Relaxed structures: CuCl

Films of CuCl with (11-20) faces were cut to different thicknesses. Each has the bulk's composition, and bare surfaces. The in-plane lattice was held at the bulk's, and all atoms relaxed.

The (11-20) surface of CuCl (P63mc), 7.5 Å film, relaxed in PBEsol (GPAW):
16
Lattice="6.2079 0 0 0 6.4638 0 0 0 18.5988" pbc="T T F"
Cl 3.963 1.104 6.53
Cl 0.859 5.36 6.53
Cu 5.953 0.609 7.408
Cu 2.849 5.855 7.408
Cl 0.925 2.368 8.222
Cl 4.029 4.096 8.222
Cu 3.114 1.833 8.568
Cu 0.01 4.63 8.568
Cu 0.01 1.399 10.03
Cu 3.114 5.065 10.03
Cl 4.029 0.864 10.377
Cl 0.925 5.6 10.377
Cu 2.849 2.623 11.191
Cu 5.953 3.841 11.191
Cl 0.859 2.128 12.068
Cl 3.963 4.336 12.068
